Relaxed structures: InGa5AlSb7

In InGa5AlSb7, every Al atom was replaced by B, Sc or Tl. Each began in the structure of InGa5AlSb7, and the atoms and the lattice relaxed within its symmetry.

InGa5AlSb7 (R3m), relaxed in GAM (VASP):
{"group": "R3m", "cell": {"a": 4.512, "c": 77.267}, "sites": [["Al", "3a", 0, 0, 0.2874], ["Ga", "3a", 0, 0, 0.0008], ["Ga", "3a", 0, 0, 0.1418], ["Ga", "3a", 0, 0, 0.4281], ["Ga", "3a", 0, 0, 0.7145], ["Ga", "3a", 0, 0, 0.8556], ["In", "3a", 0, 0, 0.5718], ["Sb", "3a", 0, 0, 0.0362], ["Sb", "3a", 0, 0, 0.1773], ["Sb", "3a", 0, 0, 0.3226], ["Sb", "3a", 0, 0, 0.4636], ["Sb", "3a", 0, 0, 0.6095], ["Sb", "3a", 0, 0, 0.7499], ["Sb", "3a", 0, 0, 0.8909]]}

InGa5AlSb7 (R3m), relaxed in HSE12s (our DFT code):
{"group": "R3m", "cell": {"a": 4.382, "c": 75.232}, "sites": [["Al", "3a", 0, 0, 0.7126], ["Ga", "3a", 0, 0, 0.1447], ["Ga", "3a", 0, 0, 0.2853], ["Ga", "3a", 0, 0, 0.5718], ["Ga", "3a", 0, 0, 0.8582], ["Ga", "3a", 0, 0, 0.9988], ["In", "3a", 0, 0, 0.4284], ["Sb", "3a", 0, 0, 0.1095], ["Sb", "3a", 0, 0, 0.25], ["Sb", "3a", 0, 0, 0.3909], ["Sb", "3a", 0, 0, 0.5364], ["Sb", "3a", 0, 0, 0.6771], ["Sb", "3a", 0, 0, 0.8228], ["Sb", "3a", 0, 0, 0.9635]]}

InGa5AlSb7 (R3m), relaxed in LDA (CP2K):
{"group": "R3m", "cell": {"a": 4.332, "c": 74.197}, "sites": [["Al", "3a", 0, 0, 0.2874], ["Ga", "3a", 0, 0, 0.0012], ["Ga", "3a", 0, 0, 0.1417], ["Ga", "3a", 0, 0, 0.4282], ["Ga", "3a", 0, 0, 0.7147], ["Ga", "3a", 0, 0, 0.8552], ["In", "3a", 0, 0, 0.5716], ["Sb", "3a", 0, 0, 0.0366], ["Sb", "3a", 0, 0, 0.1771], ["Sb", "3a", 0, 0, 0.323], ["Sb", "3a", 0, 0, 0.4636], ["Sb", "3a", 0, 0, 0.6092], ["Sb", "3a", 0, 0, 0.7501], ["Sb", "3a", 0, 0, 0.8904]]}

InGa5BSb7 (R3m), relaxed in GAM (VASP):
{"group": "R3m", "cell": {"a": 4.413, "c": 76.014}, "sites": [["B", "3a", 0, 0, 0.2888], ["Ga", "3a", 0, 0, 0.1422], ["Ga", "3a", 0, 0, 0.4274], ["Ga", "3a", 0, 0, 0.7126], ["Ga", "3a", 0, 0, 0.8571], ["Ga", "3a", 0, 0, 0.9979], ["In", "3a", 0, 0, 0.5751], ["Sb", "3a", 0, 0, 0.0337], ["Sb", "3a", 0, 0, 0.1782], ["Sb", "3a", 0, 0, 0.3189], ["Sb", "3a", 0, 0, 0.4634], ["Sb", "3a", 0, 0, 0.6133], ["Sb", "3a", 0, 0, 0.7485], ["Sb", "3a", 0, 0, 0.8929]]}

InGa5BSb7 (R3m), relaxed in r2SCAN+SOC (our DFT code):
{"group": "R3m", "cell": {"a": 4.295, "c": 74.067}, "sites": [["B", "3a", 0, 0, 0.7114], ["Ga", "3a", 0, 0, 0.0017], ["Ga", "3a", 0, 0, 0.1432], ["Ga", "3a", 0, 0, 0.2871], ["Ga", "3a", 0, 0, 0.5725], ["Ga", "3a", 0, 0, 0.8579], ["In", "3a", 0, 0, 0.425], ["Sb", "3a", 0, 0, 0.1076], ["Sb", "3a", 0, 0, 0.2513], ["Sb", "3a", 0, 0, 0.387], ["Sb", "3a", 0, 0, 0.5367], ["Sb", "3a", 0, 0, 0.6805], ["Sb", "3a", 0, 0, 0.8221], ["Sb", "3a", 0, 0, 0.966]]}

InGa5ScSb7 (R3m), relaxed in PBEsol (our DFT code):
{"group": "R3m", "cell": {"a": 4.385, "c": 76.313}, "sites": [["Ga", "3a", 0, 0, 0.1462], ["Ga", "3a", 0, 0, 0.2838], ["Ga", "3a", 0, 0, 0.5712], ["Ga", "3a", 0, 0, 0.8587], ["Ga", "3a", 0, 0, 0.9962], ["In", "3a", 0, 0, 0.4308], ["Sb", "3a", 0, 0, 0.1115], ["Sb", "3a", 0, 0, 0.249], ["Sb", "3a", 0, 0, 0.3942], ["Sb", "3a", 0, 0, 0.5365], ["Sb", "3a", 0, 0, 0.6744], ["Sb", "3a", 0, 0, 0.8239], ["Sb", "3a", 0, 0, 0.9615], ["Sc", "3a", 0, 0, 0.7122]]}

InGa5ScSb7 (R3m), relaxed in GAM (VASP):
{"group": "R3m", "cell": {"a": 4.547, "c": 78.552}, "sites": [["Ga", "3a", 0, 0, 0.1456], ["Ga", "3a", 0, 0, 0.2842], ["Ga", "3a", 0, 0, 0.5713], ["Ga", "3a", 0, 0, 0.8585], ["Ga", "3a", 0, 0, 0.9969], ["In", "3a", 0, 0, 0.4303], ["Sb", "3a", 0, 0, 0.1107], ["Sb", "3a", 0, 0, 0.2492], ["Sb", "3a", 0, 0, 0.3933], ["Sb", "3a", 0, 0, 0.5364], ["Sb", "3a", 0, 0, 0.6753], ["Sb", "3a", 0, 0, 0.8235], ["Sb", "3a", 0, 0, 0.962], ["Sc", "3a", 0, 0, 0.7127]]}

InGa5ScSb7 (R3m), relaxed in r2SCAN+SOC (our DFT code):
{"group": "R3m", "cell": {"a": 4.408, "c": 76.664}, "sites": [["Ga", "3a", 0, 0, 0.1462], ["Ga", "3a", 0, 0, 0.2837], ["Ga", "3a", 0, 0, 0.5712], ["Ga", "3a", 0, 0, 0.8587], ["Ga", "3a", 0, 0, 0.9961], ["In", "3a", 0, 0, 0.4309], ["Sb", "3a", 0, 0, 0.1116], ["Sb", "3a", 0, 0, 0.249], ["Sb", "3a", 0, 0, 0.3942], ["Sb", "3a", 0, 0, 0.5365], ["Sb", "3a", 0, 0, 0.6744], ["Sb", "3a", 0, 0, 0.8239], ["Sb", "3a", 0, 0, 0.9614], ["Sc", "3a", 0, 0, 0.7123]]}

InGa5ScSb7 (R3m), relaxed in HSE06 (our DFT code):
{"group": "R3m", "cell": {"a": 4.409, "c": 76.755}, "sites": [["Ga", "3a", 0, 0, 0.0038], ["Ga", "3a", 0, 0, 0.1414], ["Ga", "3a", 0, 0, 0.4288], ["Ga", "3a", 0, 0, 0.7162], ["Ga", "3a", 0, 0, 0.8539], ["In", "3a", 0, 0, 0.5691], ["Sb", "3a", 0, 0, 0.0385], ["Sb", "3a", 0, 0, 0.1761], ["Sb", "3a", 0, 0, 0.3256], ["Sb", "3a", 0, 0, 0.4636], ["Sb", "3a", 0, 0, 0.6057], ["Sb", "3a", 0, 0, 0.751], ["Sb", "3a", 0, 0, 0.8886], ["Sc", "3a", 0, 0, 0.2877]]}

InGa5ScSb7 (R3m), relaxed in HSE12s (our DFT code):
{"group": "R3m", "cell": {"a": 4.408, "c": 76.706}, "sites": [["Ga", "3a", 0, 0, 0.0038], ["Ga", "3a", 0, 0, 0.1414], ["Ga", "3a", 0, 0, 0.4288], ["Ga", "3a", 0, 0, 0.7163], ["Ga", "3a", 0, 0, 0.8539], ["In", "3a", 0, 0, 0.569], ["Sb", "3a", 0, 0, 0.0385], ["Sb", "3a", 0, 0, 0.1762], ["Sb", "3a", 0, 0, 0.3256], ["Sb", "3a", 0, 0, 0.4636], ["Sb", "3a", 0, 0, 0.6057], ["Sb", "3a", 0, 0, 0.751], ["Sb", "3a", 0, 0, 0.8886], ["Sc", "3a", 0, 0, 0.2876]]}

InGa5TlSb7 (R3m), relaxed in PBEsol (our DFT code):
{"group": "R3m", "cell": {"a": 4.423, "c": 75.699}, "sites": [["Ga", "3a", 0, 0, 0.1465], ["Ga", "3a", 0, 0, 0.284], ["Ga", "3a", 0, 0, 0.5715], ["Ga", "3a", 0, 0, 0.859], ["Ga", "3a", 0, 0, 0.9966], ["In", "3a", 0, 0, 0.4308], ["Sb", "3a", 0, 0, 0.1114], ["Sb", "3a", 0, 0, 0.249], ["Sb", "3a", 0, 0, 0.3937], ["Sb", "3a", 0, 0, 0.5364], ["Sb", "3a", 0, 0, 0.674], ["Sb", "3a", 0, 0, 0.8239], ["Sb", "3a", 0, 0, 0.9615], ["Tl", "3a", 0, 0, 0.7116]]}

InGa5TlSb7 (R3m), relaxed in GAM (VASP):
{"group": "R3m", "cell": {"a": 4.581, "c": 78.525}, "sites": [["Ga", "3a", 0, 0, 0.0035], ["Ga", "3a", 0, 0, 0.1412], ["Ga", "3a", 0, 0, 0.4287], ["Ga", "3a", 0, 0, 0.7161], ["Ga", "3a", 0, 0, 0.8537], ["In", "3a", 0, 0, 0.569], ["Sb", "3a", 0, 0, 0.0384], ["Sb", "3a", 0, 0, 0.1761], ["Sb", "3a", 0, 0, 0.3259], ["Sb", "3a", 0, 0, 0.4636], ["Sb", "3a", 0, 0, 0.606], ["Sb", "3a", 0, 0, 0.751], ["Sb", "3a", 0, 0, 0.8887], ["Tl", "3a", 0, 0, 0.2881]]}

InGa5TlSb7 (R3m), relaxed in r2SCAN+SOC (our DFT code):
{"group": "R3m", "cell": {"a": 4.435, "c": 76.138}, "sites": [["Ga", "3a", 0, 0, 0.1462], ["Ga", "3a", 0, 0, 0.284], ["Ga", "3a", 0, 0, 0.5715], ["Ga", "3a", 0, 0, 0.8589], ["Ga", "3a", 0, 0, 0.9966], ["In", "3a", 0, 0, 0.4306], ["Sb", "3a", 0, 0, 0.1113], ["Sb", "3a", 0, 0, 0.2491], ["Sb", "3a", 0, 0, 0.3936], ["Sb", "3a", 0, 0, 0.5365], ["Sb", "3a", 0, 0, 0.6743], ["Sb", "3a", 0, 0, 0.8239], ["Sb", "3a", 0, 0, 0.9617], ["Tl", "3a", 0, 0, 0.7118]]}

InGa5TlSb7 (R3m), relaxed in HSE06 (our DFT code):
{"group": "R3m", "cell": {"a": 4.431, "c": 76.331}, "sites": [["Ga", "3a", 0, 0, 0.0031], ["Ga", "3a", 0, 0, 0.1414], ["Ga", "3a", 0, 0, 0.4287], ["Ga", "3a", 0, 0, 0.7159], ["Ga", "3a", 0, 0, 0.8541], ["In", "3a", 0, 0, 0.5695], ["Sb", "3a", 0, 0, 0.0381], ["Sb", "3a", 0, 0, 0.1763], ["Sb", "3a", 0, 0, 0.3253], ["Sb", "3a", 0, 0, 0.4636], ["Sb", "3a", 0, 0, 0.6063], ["Sb", "3a", 0, 0, 0.7508], ["Sb", "3a", 0, 0, 0.8889], ["Tl", "3a", 0, 0, 0.2879]]}

InGa5TlSb7 (R3m), relaxed in HSE12s (our DFT code):
{"group": "R3m", "cell": {"a": 4.427, "c": 76.24}, "sites": [["Ga", "3a", 0, 0, 0.0031], ["Ga", "3a", 0, 0, 0.1414], ["Ga", "3a", 0, 0, 0.4287], ["Ga", "3a", 0, 0, 0.7159], ["Ga", "3a", 0, 0, 0.8542], ["In", "3a", 0, 0, 0.5695], ["Sb", "3a", 0, 0, 0.0381], ["Sb", "3a", 0, 0, 0.1763], ["Sb", "3a", 0, 0, 0.3253], ["Sb", "3a", 0, 0, 0.4636], ["Sb", "3a", 0, 0, 0.6064], ["Sb", "3a", 0, 0, 0.7508], ["Sb", "3a", 0, 0, 0.889], ["Tl", "3a", 0, 0, 0.2878]]}

InGa5TlSb7 (R3m), relaxed in LDA (CP2K):
{"group": "R3m", "cell": {"a": 4.384, "c": 75.083}, "sites": [["Ga", "3a", 0, 0, 0.0035], ["Ga", "3a", 0, 0, 0.141], ["Ga", "3a", 0, 0, 0.4286], ["Ga", "3a", 0, 0, 0.716], ["Ga", "3a", 0, 0, 0.8535], ["In", "3a", 0, 0, 0.5692], ["Sb", "3a", 0, 0, 0.0385], ["Sb", "3a", 0, 0, 0.1761], ["Sb", "3a", 0, 0, 0.326], ["Sb", "3a", 0, 0, 0.4636], ["Sb", "3a", 0, 0, 0.6062], ["Sb", "3a", 0, 0, 0.751], ["Sb", "3a", 0, 0, 0.8886], ["Tl", "3a", 0, 0, 0.2883]]}

InGa5ScSb7 (R3m), held on the lattice of InGa5AlSb7, relaxed in r2SCAN (our DFT code):
{"group": "R3m", "cell": {"a": 4.386, "c": 75.173}, "sites": [["Ga", "3a", 0, 0, 0.0038], ["Ga", "3a", 0, 0, 0.1412], ["Ga", "3a", 0, 0, 0.4287], ["Ga", "3a", 0, 0, 0.7161], ["Ga", "3a", 0, 0, 0.8537], ["In", "3a", 0, 0, 0.5691], ["Sb", "3a", 0, 0, 0.0387], ["Sb", "3a", 0, 0, 0.1761], ["Sb", "3a", 0, 0, 0.3257], ["Sb", "3a", 0, 0, 0.4636], ["Sb", "3a", 0, 0, 0.606], ["Sb", "3a", 0, 0, 0.7511], ["Sb", "3a", 0, 0, 0.8885], ["Sc", "3a", 0, 0, 0.2877]]}

InGa5ScSb7 (R3m), held on the lattice of InGa5AlSb7, relaxed in PBEsol (our DFT code):
{"group": "R3m", "cell": {"a": 4.371, "c": 74.84}, "sites": [["Ga", "3a", 0, 0, 0.0037], ["Ga", "3a", 0, 0, 0.1412], ["Ga", "3a", 0, 0, 0.4286], ["Ga", "3a", 0, 0, 0.7161], ["Ga", "3a", 0, 0, 0.8537], ["In", "3a", 0, 0, 0.5692], ["Sb", "3a", 0, 0, 0.0386], ["Sb", "3a", 0, 0, 0.1762], ["Sb", "3a", 0, 0, 0.3257], ["Sb", "3a", 0, 0, 0.4636], ["Sb", "3a", 0, 0, 0.6061], ["Sb", "3a", 0, 0, 0.7511], ["Sb", "3a", 0, 0, 0.8886], ["Sc", "3a", 0, 0, 0.2878]]}

InGa5ScSb7 (R3m), held on the lattice of InGa5AlSb7, relaxed in GAM (VASP):
{"group": "R3m", "cell": {"a": 4.512, "c": 77.252}, "sites": [["Ga", "3a", 0, 0, 0.1458], ["Ga", "3a", 0, 0, 0.2842], ["Ga", "3a", 0, 0, 0.5713], ["Ga", "3a", 0, 0, 0.8585], ["Ga", "3a", 0, 0, 0.9969], ["In", "3a", 0, 0, 0.4304], ["Sb", "3a", 0, 0, 0.1108], ["Sb", "3a", 0, 0, 0.2491], ["Sb", "3a", 0, 0, 0.3933], ["Sb", "3a", 0, 0, 0.5363], ["Sb", "3a", 0, 0, 0.6752], ["Sb", "3a", 0, 0, 0.8235], ["Sb", "3a", 0, 0, 0.9619], ["Sc", "3a", 0, 0, 0.7127]]}

InGa5ScSb7 (R3m), held on the lattice of InGa5AlSb7, relaxed in r2SCAN+SOC (our DFT code):
{"group": "R3m", "cell": {"a": 4.386, "c": 75.191}, "sites": [["Ga", "3a", 0, 0, 0.0038], ["Ga", "3a", 0, 0, 0.1412], ["Ga", "3a", 0, 0, 0.4287], ["Ga", "3a", 0, 0, 0.7161], ["Ga", "3a", 0, 0, 0.8537], ["In", "3a", 0, 0, 0.5691], ["Sb", "3a", 0, 0, 0.0387], ["Sb", "3a", 0, 0, 0.1761], ["Sb", "3a", 0, 0, 0.3257], ["Sb", "3a", 0, 0, 0.4636], ["Sb", "3a", 0, 0, 0.606], ["Sb", "3a", 0, 0, 0.7511], ["Sb", "3a", 0, 0, 0.8885], ["Sc", "3a", 0, 0, 0.2877]]}

InGa5ScSb7 (R3m), held on the lattice of InGa5AlSb7, relaxed in HSE06 (our DFT code):
{"group": "R3m", "cell": {"a": 4.385, "c": 75.284}, "sites": [["Ga", "3a", 0, 0, 0.0037], ["Ga", "3a", 0, 0, 0.1413], ["Ga", "3a", 0, 0, 0.4287], ["Ga", "3a", 0, 0, 0.7161], ["Ga", "3a", 0, 0, 0.8538], ["In", "3a", 0, 0, 0.5691], ["Sb", "3a", 0, 0, 0.0386], ["Sb", "3a", 0, 0, 0.1762], ["Sb", "3a", 0, 0, 0.3257], ["Sb", "3a", 0, 0, 0.4636], ["Sb", "3a", 0, 0, 0.6059], ["Sb", "3a", 0, 0, 0.7511], ["Sb", "3a", 0, 0, 0.8886], ["Sc", "3a", 0, 0, 0.2877]]}

InGa5ScSb7 (R3m), held on the lattice of InGa5AlSb7, relaxed in HSE12s (our DFT code):
{"group": "R3m", "cell": {"a": 4.382, "c": 75.232}, "sites": [["Ga", "3a", 0, 0, 0.1462], ["Ga", "3a", 0, 0, 0.2839], ["Ga", "3a", 0, 0, 0.5713], ["Ga", "3a", 0, 0, 0.8587], ["Ga", "3a", 0, 0, 0.9963], ["In", "3a", 0, 0, 0.431], ["Sb", "3a", 0, 0, 0.1114], ["Sb", "3a", 0, 0, 0.2489], ["Sb", "3a", 0, 0, 0.3942], ["Sb", "3a", 0, 0, 0.5363], ["Sb", "3a", 0, 0, 0.6743], ["Sb", "3a", 0, 0, 0.8238], ["Sb", "3a", 0, 0, 0.9614], ["Sc", "3a", 0, 0, 0.7123]]}
